Relaxed structures: LaAu2In

Films of LaAu2In were cut with (10-10) or (11-20) faces. Each has the bulk's composition, and bare surfaces. Indices refer to the conventional cell of the ordered crystal (P63/mmc). The in-plane lattice was held at the bulk's, and all atoms relaxed.

LaAu2In (P63/mmc), relaxed in PBEsol:
{"group": "P6_3/mmc", "cell": {"a": 4.811, "c": 9.199}, "sites": [["Au", "4f", "1/3", "2/3", 0.5907], ["In", "2a", 0, 0, 0], ["La", "2c", "1/3", "2/3", 0.25]]}

The (10-10) surface of LaAu2In (P63/mmc), 12.5 Å film, relaxed in r2SCAN:
24
Lattice="4.8503 0 0 0 9.3687 0 0 0 24.1107" pbc="T T F"
Au 0 5.609 6.579
Au 0 8.444 6.579
La 0 2.342 6.702
In 2.425 0.129 7.647
In 2.425 4.555 7.647
La 0 7.026 9.272
Au 0 0.871 9.36
Au 0 3.813 9.36
Au 2.425 5.487 10.48
Au 2.425 8.566 10.48
La 2.425 2.342 10.76
In 0 0 12.055
In 0 4.684 12.055
La 2.425 7.026 13.35
Au 2.425 0.802 13.631
Au 2.425 3.882 13.631
La 0 2.342 14.839
Au 0 5.556 14.751
Au 0 8.497 14.751
In 2.425 4.813 16.463
In 2.425 9.24 16.463
La 0 7.026 17.409
Au 0 0.925 17.532
Au 0 3.759 17.532

The (10-10) surface of LaAu2In (P63/mmc), 12.5 Å film, relaxed in PBEsol:
24
Lattice="4.811 0 0 0 9.1986 0 0 0 24.1107" pbc="T T F"
Au 0 5.5 6.642
Au 0 8.298 6.642
La 0 2.3 6.723
In 2.405 0.152 7.712
In 2.405 4.448 7.712
La 0 6.899 9.295
Au 0 0.85 9.365
Au 0 3.749 9.365
Au 2.405 5.394 10.521
Au 2.405 8.404 10.521
La 2.405 2.3 10.756
In 0 0 12.055
In 0 4.599 12.055
La 2.405 6.899 13.355
Au 2.405 0.795 13.59
Au 2.405 3.805 13.59
Au 0 5.45 14.745
Au 0 8.348 14.745
La 0 2.3 14.816
In 2.405 4.751 16.399
In 2.405 9.047 16.399
La 0 6.899 17.387
Au 0 0.901 17.469
Au 0 3.699 17.469

The (11-20) surface of LaAu2In (P63/mmc), 12.0 Å film, relaxed in r2SCAN:
40
Lattice="9.3687 0 0 0 8.401 0 0 0 22.6221" pbc="T T F"
In 0 4.2 6.394
In 4.684 4.2 6.394
Au 0.867 1.403 6.527
Au 3.818 1.403 6.527
La 7.026 1.412 6.535
La 2.342 6.989 6.535
Au 5.551 6.998 6.527
Au 8.502 6.998 6.527
In 0 0 8.905
In 4.684 0 8.905
La 2.342 2.798 8.864
Au 5.537 2.827 8.878
Au 8.516 2.827 8.878
Au 0.853 5.574 8.878
Au 3.831 5.574 8.878
La 7.026 5.603 8.864
Au 0.861 1.441 11.311
Au 3.823 1.441 11.311
La 7.026 1.385 11.311
In 0 4.2 11.311
In 4.684 4.2 11.311
La 2.342 7.016 11.311
Au 5.545 6.96 11.311
Au 8.508 6.96 11.311
In 0 0 13.717
In 4.684 0 13.717
Au 5.537 2.827 13.744
Au 8.516 2.827 13.744
Au 0.853 5.574 13.744
Au 3.831 5.574 13.744
La 2.342 2.798 13.758
La 7.026 5.603 13.758
Au 0.867 1.403 16.095
Au 3.818 1.403 16.095
La 7.026 1.412 16.087
La 2.342 6.989 16.087
Au 5.551 6.998 16.095
Au 8.502 6.998 16.095
In 0 4.2 16.228
In 4.684 4.2 16.228

The (11-20) surface of LaAu2In (P63/mmc), 12.0 Å film, relaxed in PBEsol:
40
Lattice="9.1986 0 0 0 8.3328 0 0 0 22.6221" pbc="T T F"
In 0 4.166 6.449
In 4.599 4.166 6.449
Au 0.848 1.375 6.573
Au 3.751 1.375 6.573
La 6.899 1.406 6.554
La 2.3 6.927 6.554
Au 5.448 6.958 6.573
Au 8.35 6.958 6.573
In 0 0 8.936
In 4.599 0 8.936
La 2.3 2.783 8.876
Au 5.437 2.787 8.902
Au 8.36 2.787 8.902
Au 0.838 5.545 8.902
Au 3.761 5.545 8.902
La 6.899 5.549 8.876
Au 0.846 1.438 11.311
Au 3.753 1.438 11.311
La 6.899 1.368 11.311
In 0 4.166 11.311
In 4.599 4.166 11.311
Au 5.445 6.895 11.311
Au 8.353 6.895 11.311
La 2.3 6.965 11.311
In 0 0 13.686
In 4.599 0 13.686
La 2.3 2.783 13.746
Au 5.437 2.787 13.72
Au 8.36 2.787 13.72
Au 0.838 5.545 13.72
Au 3.761 5.545 13.72
La 6.899 5.549 13.746
Au 0.848 1.375 16.049
Au 3.751 1.375 16.049
Au 5.448 6.958 16.049
Au 8.35 6.958 16.049
La 6.899 1.406 16.068
La 2.3 6.927 16.068
In 0 4.166 16.173
In 4.599 4.166 16.173
